Relaxed structures: Ti7Cr6

Films of Ti7Cr6 with (10-11) faces were cut to different thicknesses. Each has the bulk's composition, and bare surfaces. The in-plane lattice was held at the bulk's, and all atoms relaxed.

The (10-11) surface of Ti7Cr6 (R-3m), 4.1 Å film, relaxed in r2SCAN:
13
Lattice="9.6493 0.008 0 -1.2017 4.6553 0 0 0 16.7317" pbc="T T F"
Ti 4.076 1.052 6.573
Cr 2.028 3.006 6.798
Ti 0.924 0.238 7.075
Ti 4.463 3.635 7.723
Cr 7.759 0.646 8.362
Cr 2.552 1.784 8.37
Ti 0.002 2.483 8.366
Cr 7.102 3.19 8.362
Cr 1.895 4.329 8.37
Ti 5.19 1.34 9.009
Ti 0.282 0.073 9.657
Cr 7.626 1.968 9.934
Ti 5.577 3.922 10.158

The (10-11) surface of Ti7Cr6 (R-3m), 4.1 Å film, relaxed in PBEsol:
13
Lattice="9.5531 0.0003 0 -1.1934 4.6232 0 0 0 16.7317" pbc="T T F"
Ti 4.01 1.035 6.655
Cr 2.08 3.003 6.948
Ti 1.022 0.264 7.13
Ti 4.428 3.609 7.67
Cr 7.673 0.633 8.142
Cr 7.02 3.16 8.142
Ti 0 2.466 8.366
Cr 2.533 1.772 8.59
Cr 1.88 4.299 8.59
Ti 5.126 1.323 9.062
Ti 0.172 0.044 9.602
Cr 7.473 1.929 9.784
Ti 5.543 3.897 10.076

The (10-11) surface of Ti7Cr6 (R-3m), 8.2 Å film, relaxed in r2SCAN:
26
Lattice="9.6493 0.008 0 -1.2017 4.6553 0 0 0 20.8208" pbc="T T F"
Ti 3.804 0.982 6.643
Cr 1.974 2.992 6.886
Ti 1.052 0.272 6.98
Ti 4.378 3.613 7.765
Cr 7.88 0.557 7.934
Cr 7.165 3.327 7.934
Ti -0.072 2.464 8.266
Cr 2.433 1.85 8.779
Cr 1.823 4.214 8.779
Ti 5.212 1.345 9.093
Ti 0.344 0.089 9.804
Cr 7.871 2.032 10.052
Ti 6.034 4.04 10.218
Ti 3.622 3.418 10.603
Cr 2.986 0.771 10.769
Ti 0.864 2.706 11.017
Ti 5.645 1.457 11.728
Cr 8.424 0.953 12.042
Cr 7.833 3.244 12.042
Ti 1.28 0.33 12.555
Cr 2.977 2.245 12.886
Cr 2.49 4.131 12.886
Ti 5.277 3.845 13.056
Ti 0.155 2.523 13.841
Cr 7.682 4.466 13.935
Ti 7.053 1.821 14.178

The (10-11) surface of Ti7Cr6 (R-3m), 8.2 Å film, relaxed in PBEsol:
26
Lattice="9.5531 0.0003 0 -1.1934 4.6232 0 0 0 20.8208" pbc="T T F"
Ti 3.785 0.977 6.696
Cr 1.958 2.971 6.899
Ti 1.049 0.271 7.018
Ti 4.344 3.587 7.78
Cr 7.782 0.565 7.966
Cr 7.083 3.272 7.966
Ti -0.064 2.449 8.265
Cr 2.415 1.835 8.805
Cr 1.808 4.187 8.805
Ti 5.172 1.335 9.096
Ti 0.346 0.089 9.808
Cr 7.792 2.011 10.037
Ti 5.97 4.007 10.231
Ti 3.584 3.391 10.59
Cr 2.955 0.763 10.784
Ti 0.848 2.684 11.013
Ti 5.575 1.439 11.725
Cr 8.331 0.939 12.016
Cr 7.745 3.21 12.016
Ti 1.257 0.325 12.555
Cr 2.965 2.209 12.855
Cr 2.47 4.125 12.855
Ti 5.21 3.81 13.041
Ti 0.145 2.503 13.802
Cr 7.595 4.426 13.922
Ti 6.962 1.797 14.125

The (10-11) surface of Ti7Cr6 (R-3m), 12.3 Å film, relaxed in r2SCAN:
39
Lattice="9.6493 0.008 0 -1.2017 4.6553 0 0 0 24.9099" pbc="T T F"
Ti 3.818 0.985 6.653
Cr 1.953 2.987 6.863
Ti 1.007 0.26 6.962
Ti 4.371 3.611 7.771
Cr 7.858 0.548 7.923
Cr 7.142 3.324 7.923
Ti -0.093 2.459 8.221
Cr 2.435 1.85 8.731
Cr 1.825 4.215 8.731
Ti 5.238 1.352 9.087
Ti 0.322 0.083 9.741
Cr 7.873 2.032 10.039
Ti 6.013 4.035 10.241
Ti 3.651 3.425 10.592
Cr 3.021 0.78 10.742
Ti 0.896 2.714 10.955
Ti 5.666 1.463 11.781
Cr 8.434 0.957 12.056
Cr 7.843 3.245 12.056
Ti 1.206 0.311 12.455
Cr 3.016 2.041 12.854
Cr 2.426 4.329 12.854
Ti 5.193 3.823 13.129
Ti 0.314 2.564 13.955
Cr 7.838 4.506 14.168
Ti 7.208 1.861 14.318
Ti 4.846 1.251 14.669
Cr 2.986 3.254 14.871
Ti 2.09 0.539 15.169
Ti 5.621 3.934 15.823
Cr 9.035 1.07 16.179
Cr 8.424 3.436 16.179
Ti 1.303 2.819 16.689
Cr 4.203 0.082 16.987
Cr 3.718 1.962 16.987
Ti 6.488 1.675 17.139
Ti 1.404 0.362 17.948
Cr 8.906 2.299 18.047
Ti 7.042 4.3 18.256

The (10-11) surface of Ti7Cr6 (R-3m), 12.3 Å film, relaxed in PBEsol:
39
Lattice="9.5531 0.0003 0 -1.1934 4.6232 0 0 0 24.9099" pbc="T T F"
Ti 3.801 0.981 6.727
Cr 1.936 2.965 6.893
Ti 1.004 0.259 7.017
Ti 4.334 3.584 7.815
Cr 7.758 0.556 7.965
Cr 7.058 3.269 7.965
Ti -0.084 2.444 8.241
Cr 2.416 1.835 8.775
Cr 1.809 4.186 8.775
Ti 5.196 1.341 9.119
Ti 0.326 0.084 9.759
Cr 7.792 2.011 10.029
Ti 5.96 4.004 10.269
Ti 3.607 3.397 10.617
Cr 2.994 0.773 10.756
Ti 0.879 2.692 10.971
Ti 5.606 1.447 11.788
Cr 8.351 0.946 12.051
Cr 7.765 3.214 12.051
Ti 1.194 0.308 12.455
Cr 2.982 2.025 12.859
Cr 2.396 4.294 12.859
Ti 5.141 3.793 13.122
Ti 0.315 2.547 13.939
Cr 7.752 4.467 14.153
Ti 7.139 1.843 14.293
Ti 4.786 1.235 14.641
Cr 2.955 3.228 14.881
Ti 2.061 0.532 15.151
Ti 5.551 3.898 15.791
Cr 8.938 1.053 16.135
Cr 8.331 3.404 16.135
Ti 1.278 2.795 16.669
Cr 4.182 0.061 16.945
Cr 3.689 1.971 16.945
Ti 6.413 1.655 17.095
Ti 1.383 0.357 17.893
Cr 8.811 2.274 18.016
Ti 6.945 4.258 18.183
